Relaxed structures: Cu5Sn

Hydrostatic pressure was applied to Cu5Sn. The atoms and the lattice relaxed at each pressure.

Cu5Sn (Cmmm), relaxed in r2SCAN (VASP):
{"group": "Cmmm", "cell": {"a": 3.831, "b": 10.853, "c": 3.804}, "sites": [["Cu", "2a", 0, 0, 0], ["Cu", "4i", 0, 0.3246, 0], ["Cu", "4j", 0, 0.1729, 0.5], ["Sn", "2c", 0, 0.5, 0.5]]}

Cu5Sn (Cmmm), relaxed in PBEsol (VASP):
{"group": "Cmmm", "cell": {"a": 3.808, "b": 10.827, "c": 3.785}, "sites": [["Cu", "2a", 0, 0, 0], ["Cu", "4i", 0, 0.3247, 0], ["Cu", "4j", 0, 0.1726, 0.5], ["Sn", "2c", 0, 0.5, 0.5]]}

Cu5Sn (Cmmm), at 4 GPa, relaxed in r2SCAN (VASP):
{"group": "Cmmm", "cell": {"a": 3.797, "b": 10.744, "c": 3.773}, "sites": [["Cu", "2a", 0, 0, 0], ["Cu", "4i", 0, 0.3248, 0], ["Cu", "4j", 0, 0.1728, 0.5], ["Sn", "2c", 0, 0.5, 0.5]]}

Cu5Sn (Cmmm), at 4 GPa, relaxed in PBEsol (VASP):
{"group": "Cmmm", "cell": {"a": 3.774, "b": 10.726, "c": 3.754}, "sites": [["Cu", "2a", 0, 0, 0], ["Cu", "4i", 0, 0.325, 0], ["Cu", "4j", 0, 0.1725, 0.5], ["Sn", "2c", 0, 0.5, 0.5]]}

Cu5Sn (Cmmm), at 8 GPa, relaxed in r2SCAN (VASP):
{"group": "Cmmm", "cell": {"a": 3.767, "b": 10.645, "c": 3.747}, "sites": [["Cu", "2a", 0, 0, 0], ["Cu", "4i", 0, 0.325, 0], ["Cu", "4j", 0, 0.1727, 0.5], ["Sn", "2c", 0, 0.5, 0.5]]}

Cu5Sn (Cmmm), at 8 GPa, relaxed in PBEsol (VASP):
{"group": "Cmmm", "cell": {"a": 3.745, "b": 10.638, "c": 3.726}, "sites": [["Cu", "2a", 0, 0, 0], ["Cu", "4i", 0, 0.3252, 0], ["Cu", "4j", 0, 0.1724, 0.5], ["Sn", "2c", 0, 0.5, 0.5]]}

Cu5Sn (Cmmm), at 12 GPa, relaxed in r2SCAN (VASP):
{"group": "Cmmm", "cell": {"a": 3.74, "b": 10.56, "c": 3.724}, "sites": [["Cu", "2a", 0, 0, 0], ["Cu", "4i", 0, 0.3252, 0], ["Cu", "4j", 0, 0.1726, 0.5], ["Sn", "2c", 0, 0.5, 0.5]]}

Cu5Sn (Cmmm), at 12 GPa, relaxed in PBEsol (VASP):
{"group": "Cmmm", "cell": {"a": 3.718, "b": 10.559, "c": 3.702}, "sites": [["Cu", "2a", 0, 0, 0], ["Cu", "4i", 0, 0.3254, 0], ["Cu", "4j", 0, 0.1724, 0.5], ["Sn", "2c", 0, 0.5, 0.5]]}

Cu5Sn (Cmmm), at 16 GPa, relaxed in r2SCAN (VASP):
{"group": "Cmmm", "cell": {"a": 3.715, "b": 10.484, "c": 3.704}, "sites": [["Cu", "2a", 0, 0, 0], ["Cu", "4i", 0, 0.3253, 0], ["Cu", "4j", 0, 0.1726, 0.5], ["Sn", "2c", 0, 0.5, 0.5]]}

Cu5Sn (Cmmm), at 16 GPa, relaxed in PBEsol (VASP):
{"group": "Cmmm", "cell": {"a": 3.695, "b": 10.487, "c": 3.679}, "sites": [["Cu", "2a", 0, 0, 0], ["Cu", "4i", 0, 0.3255, 0], ["Cu", "4j", 0, 0.1723, 0.5], ["Sn", "2c", 0, 0.5, 0.5]]}
